Relaxed structures: In2Ga4As3Sb3

Films of In2Ga4As3Sb3 with (10-10) faces were cut to different thicknesses. Each has the bulk's composition, and bare surfaces. Indices refer to the conventional cell of the ordered crystal (P31m). On the hexagonal axes of the simpler crystal in which Ga and In aren't told apart, (10-10) is of the type {11-20}. The in-plane lattice was held at the bulk's, and all atoms relaxed.

In2Ga4As3Sb3 (P31m), relaxed in PBEsol:
{"group": "P31m", "cell": {"a": 7.358, "c": 6.999}, "sites": [["As", "3c", 0, 0.3165, 0.3664], ["Ga", "1a", 0, 0, 0.4843], ["Ga", "3c", 0, 0.3273, 0.0145], ["In", "2b", "1/3", "2/3", 0.4879], ["Sb", "1a", 0, 0, 0.8656], ["Sb", "2b", "1/3", "2/3", 0.8904]]}

The (10-10) surface of In2Ga4As3Sb3 (P31m), 6.4 Å film, relaxed in r2SCAN:
12
Lattice="7.0261 0 0 0 7.3827 0 0 0 17.2485" pbc="T T F"
Sb 0.743 7.193 6.193
As 4.516 2.674 6.427
In 3.41 0.341 6.88
Ga 6.804 2.122 6.94
Ga 3.815 3.602 8.624
Sb 1.058 3.738 8.624
As 4.553 6.037 8.624
Ga 0.031 6.258 8.624
Ga 6.804 2.122 10.308
In 3.41 0.341 10.369
As 4.516 2.674 10.822
Sb 0.743 7.193 11.056

The (10-10) surface of In2Ga4As3Sb3 (P31m), 6.4 Å film, relaxed in PBEsol:
12
Lattice="6.9988 0 0 0 7.3581 0 0 0 17.2485" pbc="T T F"
Sb 0.74 7.165 6.196
As 4.493 2.667 6.417
In 3.393 0.343 6.903
Ga 6.778 2.111 6.965
Ga 3.805 3.564 8.624
Sb 1.061 3.743 8.624
As 4.538 6.005 8.624
Ga 0.035 6.263 8.624
In 3.393 0.343 10.345
Ga 6.778 2.111 10.284
As 4.493 2.667 10.831
Sb 0.74 7.165 11.053

The (10-10) surface of In2Ga4As3Sb3 (P31m), 12.7 Å film, relaxed in r2SCAN:
24
Lattice="7.0261 0 0 0 7.3827 0 0 0 23.6212" pbc="T T F"
Sb 0.709 7.225 6.134
As 4.47 2.618 6.49
In 3.318 0.333 7.011
Ga 6.75 2.085 7.016
Ga 6.983 6.183 8.472
Sb 1 3.735 8.609
Ga 3.707 3.661 8.579
As 4.511 6.016 8.636
As 4.515 2.531 10.635
Sb 0.82 0.011 10.684
Ga 6.987 2.513 10.739
In 3.659 0.004 10.776
In 3.659 3.695 12.846
Sb 0.82 3.702 12.937
Ga 6.987 6.204 12.882
As 4.515 6.222 12.986
Sb 1 0.044 15.012
As 4.511 2.325 14.985
Ga 3.707 7.352 15.042
Ga 6.983 2.491 15.15
In 3.318 4.024 16.61
Ga 6.75 5.776 16.605
As 4.47 6.309 17.131
Sb 0.709 3.534 17.487

The (10-10) surface of In2Ga4As3Sb3 (P31m), 12.7 Å film, relaxed in PBEsol:
24
Lattice="6.9988 0 0 0 7.3581 0 0 0 23.6212" pbc="T T F"
Sb 0.71 7.2 6.148
As 4.447 2.609 6.5
In 3.296 0.34 7.058
Ga 6.722 2.067 7.058
Ga 6.96 6.173 8.478
Ga 3.69 3.64 8.593
Sb 0.999 3.732 8.627
As 4.495 5.99 8.651
As 4.497 2.518 10.642
Sb 0.82 0.013 10.684
Ga 6.964 2.507 10.745
In 3.646 0.002 10.777
In 3.646 3.681 12.844
Sb 0.82 3.692 12.938
Ga 6.964 6.186 12.876
As 4.497 6.197 12.979
Sb 0.999 0.053 14.994
As 4.495 2.311 14.97
Ga 3.69 7.319 15.029
Ga 6.96 2.494 15.143
In 3.296 4.019 16.564
Ga 6.722 5.747 16.564
As 4.447 6.288 17.121
Sb 0.71 3.521 17.473

The (10-10) surface of In2Ga4As3Sb3 (P31m), 19.1 Å film, relaxed in r2SCAN:
36
Lattice="7.0261 0 0 0 7.3827 0 0 0 29.9939" pbc="T T F"
Sb 0.69 7.21 6.125
As 4.446 2.608 6.493
In 3.294 0.323 7.016
Ga 6.73 2.073 6.992
Ga 6.964 6.176 8.467
Ga 3.691 3.65 8.587
Sb 0.983 3.729 8.571
As 4.492 6.01 8.648
Sb 0.801 0.003 10.679
As 4.492 2.534 10.652
Ga 6.965 2.501 10.688
In 3.64 0.007 10.782
Sb 0.806 3.708 12.864
In 3.634 3.702 12.874
Ga 6.968 6.196 12.879
As 4.5 6.22 12.999
Sb 0.978 0.013 14.997
Ga 3.66 0.026 14.997
As 4.495 2.35 14.997
Ga 6.961 2.43 14.997
As 4.5 6.22 16.994
Sb 0.806 3.708 17.13
In 3.634 3.702 17.12
Ga 6.968 6.196 17.114
In 3.64 0.007 19.211
Sb 0.801 0.003 19.315
As 4.492 2.534 19.342
Ga 6.965 2.501 19.306
As 4.492 6.01 21.346
Ga 3.691 3.65 21.407
Sb 0.983 3.729 21.423
Ga 6.964 6.176 21.527
In 3.294 0.323 22.978
Ga 6.73 2.073 23.002
As 4.446 2.608 23.501
Sb 0.69 7.21 23.869

The (10-10) surface of In2Ga4As3Sb3 (P31m), 19.1 Å film, relaxed in PBEsol:
36
Lattice="6.9988 0 0 0 7.3581 0 0 0 29.9939" pbc="T T F"
Sb 0.693 7.183 6.151
As 4.423 2.601 6.514
Ga 6.704 2.055 7.042
In 3.273 0.33 7.076
Ga 6.941 6.166 8.486
Ga 3.675 3.629 8.613
Sb 0.984 3.725 8.596
As 4.476 5.984 8.677
Sb 0.802 0.004 10.692
As 4.474 2.523 10.672
Ga 6.941 2.493 10.699
In 3.628 0.007 10.797
Sb 0.803 3.694 12.871
In 3.618 3.692 12.882
Ga 6.942 6.175 12.884
As 4.48 6.199 13.007
Sb 0.972 0.011 14.997
Ga 3.641 0.03 14.997
As 4.474 2.347 14.997
Ga 6.934 2.42 14.997
As 4.48 6.199 16.986
Sb 0.803 3.694 17.123
In 3.618 3.692 17.112
Ga 6.942 6.175 17.11
In 3.628 0.007 19.197
Sb 0.802 0.004 19.302
As 4.474 2.523 19.322
Ga 6.941 2.493 19.295
As 4.476 5.984 21.317
Ga 3.675 3.629 21.381
Sb 0.984 3.725 21.398
Ga 6.941 6.166 21.507
In 3.273 0.33 22.918
Ga 6.704 2.055 22.952
As 4.423 2.601 23.479
Sb 0.693 7.183 23.842
